Cubic TiNbCu4 from first principles

This crystal was built from TiNbCo4 (F-43m; itself made from NbCo2 by substitution) by replacing Co by Cu.

PBEsol: plane-wave DFT (Quantum ESPRESSO), gave the structure
MACE-MPA-0: machine-learned potential, relaxed for itself

Computing times, on virtual CPUs of a shared server
Method | k-points | One run
PBEsol (Quantum ESPRESSO) | 10×10×10 | 2.9 min on 8 CPUs
MACE-MPA-0 | n/a | under 1 s on 1 CPU
One run is the wall time to compute the 6-atom cell from scratch, at fixed geometry with those k-points, plus any analysis of its bands, orbitals and charges, which differs between methods.

The density of states is a broadened average over interpolated bands, and can be 20% or more from the value at the Fermi level itself. The spins were started parallel, and another order may lie lower.

The crystal is cubic (F-43m). Its primitive cell in JSON:
{"lattice_angstrom": [[0.0, 3.4125, 3.4125], [3.4125, 0.0, 3.4125], [3.4125, 3.4125, 0.0]], "species": ["Ti", "Cu", "Cu", "Cu", "Cu", "Nb"], "fractional": [[0.0, 0.0, 0.0], [0.3748, 0.8756, 0.3748], [0.3748, 0.3748, 0.8756], [0.8756, 0.3748, 0.3748], [0.3748, 0.3748, 0.3748], [0.75, 0.75, 0.75]]}

Property | PBEsol | MACE-MPA-0
Formation energy (eV/atom) | 0.038 | 0.045
Spin moment per atom (μB) | 0.42 | n/a
Volume per atom (Å³) | 13.25 | 13.93
Bulk modulus (GPa) | n/a | 145
Density of states at E_F (states/eV per atom) | 1.12 | n/a

It has no band gap in PBEsol, and the states at the Fermi level are mainly Ti d, Nb d and Cu d.

At 0 K, MACE-MPA-0 finds no imaginary vibration in a supercell of 48 atoms. In PBEsol it is unstable against its elements.